Crystal record: Hf3ZrPd4Ge4 (Cm)

This crystal was modelled from ZrPdGe (Pnma) by relaxing it anew from a structure of space group P63mc, then replacing 75% of the Zr by Hf in an ordered pattern.

The DFT code relaxed the cell in r2SCAN, with the DFT code's soft PAW datasets, plane waves to 500 eV, Gaussian smearing of 0.1 eV. A copy was also relaxed with PBEsol and the machine-learned potential PET-OMAD-S.

Computing times, on virtual CPUs of a shared Intel Xeon server
Method | k-points | One run
r2SCAN | 8×8×8 | 3.4 min on 6 CPUs
PBEsol | 8×8×8 | 5.3 min on 2 CPUs
HSE06 | 8×8×8 | 4.3 min on 16 CPUs
PET-OMAD-S | n/a | under 1 s on 1 CPU
One run is the wall time to compute the 12-atom cell from scratch, at fixed geometry with those k-points, plus any analysis of its bands, orbitals and charges, which differs between methods.

The density of states is a broadened average over interpolated bands, and can be 20% or more from the value at the Fermi level itself.

data_Hf3ZrPd4Ge4
_symmetry_space_group_name_H-M 'Cm'
_symmetry_Int_Tables_number 8
_cell_length_a 15.21
_cell_length_b 4.275
_cell_length_c 7.401
_cell_angle_alpha 90
_cell_angle_beta 119.11
_cell_angle_gamma 90
loop_
_atom_site_label
_atom_site_fract_x
_atom_site_fract_y
_atom_site_fract_z
Ge1 0.3897 0 0.056
Ge2 0.8901 0 0.5573
Ge3 0.6398 0 0.9738
Ge4 0.1395 0 0.472
Hf1 0.0012 0 0.0012
Hf2 0.5005 0 0.5006
Hf3 0.2509 0 0.2504
Zr1 0.7509 0 0.7512
Pd1 0.0878 0 0.7545
Pd2 0.5879 0 0.2546
Pd3 0.8392 0 0.175
Pd4 0.3395 0 0.6702

Property | r2SCAN | PBEsol | PET-OMAD-S
Formation energy (eV/atom) | −0.804 | −0.823 | −0.830
Volume per atom (Å³) | 17.52 | 17.10 | 17.11
Bulk modulus (GPa) | n/a | n/a | 142
Density of states within 0.4 eV of E_F (states/eV per atom) | 0.24 | 0.27 | n/a

It has no band gap in r2SCAN. It has none in HSE06 either.

At 0 K, PET-OMAD-S finds no imaginary vibration in a supercell of 24 atoms.